Computed properties of MoCrO5S (Pm)

The starting structure is that of CrO3 (Ama2), with 1/6 of the O replaced by S and 1/2 of the Cr replaced by Mo in one ordered arrangement.

The geometry is from PBE+D3(BJ) (420 eV cutoff) under symmetry constraints. Single-point runs followed with the hybrid HSEsol. Values from the machine-learned potential PET-OMat-S+D3(BJ) follow a separate relaxation.

Computing times, on virtual CPUs of a shared Intel Xeon (Granite Rapids) server
Method | k-points | One run
PBE+D3(BJ) | 5×4×7 | 78 s on 1 CPU
r2SCAN+rVV10 | 5×4×7 | 80 s on 1 CPU
HSEsol | 3×3×4 | 4.1 min on 1 CPU
PET-OMat-S+D3(BJ) | n/a | under 1 s on 1 CPU
One run is the wall time to compute the 8-atom cell from scratch, at fixed geometry with those k-points, plus any analysis of its bands, orbitals and charges, which differs between methods.

The HSEsol k-mesh misses a band edge, which was reached by a step of 0.13 eV along the PBE+D3(BJ) bands. The properties listed below are for a state with no moment on Cr. The formation energy's elemental references include the S8 molecule.

The crystal is monoclinic (Pm). Its primitive cell in extended XYZ format, in Å:
8
Lattice="5.5945 0 0.5691 0 6.195 0 -2.0957 0 3.7458" pbc="T T T"
O 4.057 0 2.439
O 1.407 0 3.52
O 3.569 3.097 2.352
O 0.14 4.568 0.33
O 0.14 1.626 0.33
S 0.538 3.097 3.153
Cr -1.457 3.097 3.254
Mo 4.79 0 0.882

Property | Method and value
Band gap (eV) | PBE+D3(BJ) gives 1.18, HSEsol gives 2.16
Formation energy (eV/atom) | PBE+D3(BJ) gives −1.509
Volume per atom (Å³) | PBE+D3(BJ) gives 17.15, PET-OMat-S+D3(BJ) gives 17.12
Bulk modulus (GPa) | PBE+D3(BJ) gives 19, PET-OMat-S+D3(BJ) gives 19
Shear modulus (GPa) | PBE+D3(BJ) gives 10, PET-OMat-S+D3(BJ) gives 10

In PBE+D3(BJ) the gap is indirect; the valence edge is mainly S p and O p.

At 0 K, PBE+D3(BJ) finds no imaginary vibration at the zone centre.